Relaxed structures: Rb2ScAgF6

One point defect at a time was put into Rb2ScAgF6: Rb vacancy; Sc-on-Ag antisite. The perfect cell has 40 atoms. Its lattice was held, and the atoms relaxed.

Rb2ScAgF6 (R-3), relaxed in r2SCAN:
{"group": "R-3", "cell": {"a": 6.266, "c": 15.052}, "sites": [["Ag", "3a", 0, 0, 0], ["F", "18f", 0.0329, 0.5535, 0.2436], ["Rb", "6c", 0, 0, 0.2497], ["Sc", "3b", 0, 0, 0.5]]}

Rb2ScAgF6 (R-3), relaxed in r2SCAN+rVV10:
{"group": "R-3", "cell": {"a": 6.237, "c": 14.88}, "sites": [["Ag", "3a", 0, 0, 0], ["F", "18f", 0.0327, 0.5566, 0.2442], ["Rb", "6c", 0, 0, 0.2493], ["Sc", "3b", 0, 0, 0.5]]}

A neutral Rb vacancy in Rb2ScAgF6 (R-3), 40-atom cell, spin-polarized, relaxed in r2SCAN:
{"group": "R3", "cell": {"a": 12.532, "c": 15.052}, "sites": [["Ag", "3a", 0, 0, 0.0067], ["Ag", "9b", 0.0055, 0.5033, 0.9979], ["F", "9b", 0.0116, 0.2515, 0.7544], ["F", "9b", 0.0134, 0.7605, 0.7565], ["F", "9b", 0.0771, 0.1582, 0.4293], ["F", "9b", 0.0776, 0.3943, 0.9092], ["F", "9b", 0.0816, 0.6837, 0.9114], ["F", "9b", 0.088, 0.1761, 0.9098], ["F", "9b", 0.1524, 0.0785, 0.5787], ["F", "9b", 0.1902, 0.0944, 0.084], ["Rb", "3a", 0, 0, 0.7509], ["Rb", "9b", 0.0012, 0.5003, 0.7503], ["Rb", "9b", 0.1666, 0.8328, 0.5828], ["Sc", "3a", 0, 0, 0.4996], ["Sc", "9b", 0.0028, 0.5009, 0.5]]}

A neutral Rb vacancy in Rb2ScAgF6 (R-3), 40-atom cell, spin-polarized, relaxed in PBEsol:
{"group": "R3", "cell": {"a": 12.498, "c": 14.976}, "sites": [["Ag", "3a", 0, 0, 0.0065], ["Ag", "9b", 0.0054, 0.5026, 0.998], ["F", "9b", 0.0112, 0.7569, 0.7567], ["F", "9b", 0.0137, 0.2501, 0.754], ["F", "9b", 0.0728, 0.1583, 0.4295], ["F", "9b", 0.077, 0.3955, 0.9088], ["F", "9b", 0.0826, 0.6844, 0.9119], ["F", "9b", 0.088, 0.9114, 0.9102], ["F", "9b", 0.152, 0.0816, 0.5789], ["F", "9b", 0.19, 0.0943, 0.0836], ["Rb", "3a", 0, 0, 0.7504], ["Rb", "9b", 0.0001, 0.5007, 0.2493], ["Rb", "9b", 0.0009, 0.5002, 0.7503], ["Sc", "3a", 0, 0, 0.4995], ["Sc", "9b", 0.0024, 0.5012, 0.5]]}

A neutral Rb vacancy in Rb2ScAgF6 (R-3), 40-atom cell, spin-polarized, relaxed in r2SCAN+rVV10:
{"group": "R3", "cell": {"a": 12.474, "c": 14.88}, "sites": [["Ag", "3a", 0, 0, 0.0075], ["Ag", "9b", 0.0054, 0.5033, 0.9977], ["F", "9b", 0.0108, 0.2511, 0.7541], ["F", "9b", 0.0132, 0.7612, 0.7556], ["F", "9b", 0.0774, 0.394, 0.9102], ["F", "9b", 0.0778, 0.1586, 0.4287], ["F", "9b", 0.0807, 0.6832, 0.9116], ["F", "9b", 0.0877, 0.9122, 0.9104], ["F", "9b", 0.1526, 0.0781, 0.5791], ["F", "9b", 0.1903, 0.0946, 0.0836], ["Rb", "3a", 0, 0, 0.751], ["Rb", "9b", 0.0015, 0.5005, 0.7507], ["Rb", "9b", 0.1665, 0.8328, 0.5824], ["Sc", "3a", 0, 0, 0.4993], ["Sc", "9b", 0.0033, 0.5011, 0.5]]}

A neutral Sc-on-Ag antisite in Rb2ScAgF6 (R-3), 40-atom cell, spin-polarized, relaxed in r2SCAN:
{"group": "R-3", "cell": {"a": 12.532, "c": 15.052}, "sites": [["Ag", "9e", 0, 0.5, 0], ["F", "18f", 0.0048, 0.734, 0.7744], ["F", "18f", 0.03, 0.2397, 0.7486], ["F", "18f", 0.0544, 0.1493, 0.4235], ["F", "18f", 0.0875, 0.9107, 0.9219], ["Rb", "6c", 0, 0, 0.2573], ["Rb", "18f", 0.0087, 0.5003, 0.2464], ["Sc", "3a", 0, 0, 0], ["Sc", "3b", 0, 0, 0.5], ["Sc", "9d", 0, 0.5, 0.5]]}

A neutral Sc-on-Ag antisite in Rb2ScAgF6 (R-3), 40-atom cell, spin-polarized, relaxed in PBEsol (doubtful):
{"group": "R-3", "cell": {"a": 12.498, "c": 14.976}, "sites": [["Ag", "9e", 0, 0.5, 0], ["F", "18f", 0.0047, 0.7278, 0.7766], ["F", "18f", 0.0356, 0.2401, 0.7447], ["F", "18f", 0.0516, 0.1489, 0.4233], ["F", "18f", 0.0836, 0.914, 0.9203], ["Rb", "6c", 0, 0, 0.2592], ["Rb", "18f", 0.0092, 0.5019, 0.2455], ["Sc", "3a", 0, 0, 0], ["Sc", "3b", 0, 0, 0.5], ["Sc", "9d", 0, 0.5, 0.5]]}

A neutral Sc-on-Ag antisite in Rb2ScAgF6 (R-3), 40-atom cell, spin-polarized, relaxed in r2SCAN+rVV10:
{"group": "R-3", "cell": {"a": 12.474, "c": 14.88}, "sites": [["Ag", "9e", 0, 0.5, 0], ["F", "18f", 0.005, 0.7329, 0.773], ["F", "18f", 0.0295, 0.2392, 0.7478], ["F", "18f", 0.0539, 0.1496, 0.4229], ["F", "18f", 0.086, 0.9097, 0.9216], ["Rb", "6c", 0, 0, 0.2562], ["Rb", "18f", 0.008, 0.501, 0.2462], ["Sc", "3a", 0, 0, 0], ["Sc", "3b", 0, 0, 0.5], ["Sc", "9d", 0, 0.5, 0.5]]}
